Relaxed structures: MnCo2Si

In MnCo2Si, one Co atom in 16 was replaced by Zn or Ir. All runs used one cell of 32 atoms, in which the atoms and the lattice relaxed.

Zn substituting for Co in MnCo2Si (Fm-3m), 1 in 16, spin-polarized, relaxed in r2SCAN (VASP):
{"group": "F-43m", "cell": {"a": 11.222}, "sites": [["Co", "4b", 0, 0, 0.5], ["Co", "4c", 0.25, 0.25, 0.25], ["Co", "4d", 0.25, 0.25, 0.75], ["Co", "24f", 0, 0, 0.2498], ["Co", "24g", 0.0003, 0.25, 0.75], ["Mn", "16e", 0.1244, 0.1244, 0.6244], ["Mn", "16e", 0.1261, 0.1261, 0.1261], ["Si", "16e", 0.1248, 0.1248, 0.3752], ["Si", "16e", 0.129, 0.129, 0.871], ["Zn", "4a", 0, 0, 0]]}

Zn substituting for Co in MnCo2Si (Fm-3m), 1 in 16, spin-polarized, relaxed in PBEsol (VASP):
{"group": "F-43m", "cell": {"a": 11.162}, "sites": [["Co", "4b", 0, 0, 0.5], ["Co", "4c", 0.25, 0.25, 0.25], ["Co", "4d", 0.25, 0.25, 0.75], ["Co", "24f", 0, 0, 0.25], ["Co", "24g", 0.0002, 0.25, 0.75], ["Mn", "16e", 0.1243, 0.1243, 0.6243], ["Mn", "16e", 0.1259, 0.1259, 0.1259], ["Si", "16e", 0.1247, 0.1247, 0.3753], ["Si", "16e", 0.1287, 0.1287, 0.8713], ["Zn", "4a", 0, 0, 0]]}

Ir substituting for Co in MnCo2Si (Fm-3m), 1 in 16, spin-polarized, relaxed in r2SCAN (VASP):
{"group": "F-43m", "cell": {"a": 11.236}, "sites": [["Co", "4b", 0, 0, 0.5], ["Co", "4c", 0.25, 0.25, 0.25], ["Co", "4d", 0.25, 0.25, 0.75], ["Co", "24f", 0, 0, 0.25], ["Co", "24g", 0.0002, 0.25, 0.75], ["Ir", "4a", 0, 0, 0], ["Mn", "16e", 0.1247, 0.1247, 0.6247], ["Mn", "16e", 0.1289, 0.1289, 0.1289], ["Si", "16e", 0.1241, 0.1241, 0.3759], ["Si", "16e", 0.1279, 0.1279, 0.8721]]}

Ir substituting for Co in MnCo2Si (Fm-3m), 1 in 16, spin-polarized, relaxed in PBEsol (VASP):
{"group": "F-43m", "cell": {"a": 11.183}, "sites": [["Co", "4b", 0, 0, 0.5], ["Co", "4c", 0.25, 0.25, 0.25], ["Co", "4d", 0.25, 0.25, 0.75], ["Co", "24f", 0, 0, 0.2498], ["Co", "24g", 0.0002, 0.25, 0.75], ["Ir", "4a", 0, 0, 0], ["Mn", "16e", 0.1246, 0.1246, 0.6246], ["Mn", "16e", 0.1288, 0.1288, 0.1288], ["Si", "16e", 0.1241, 0.1241, 0.3759], ["Si", "16e", 0.1281, 0.1281, 0.8719]]}
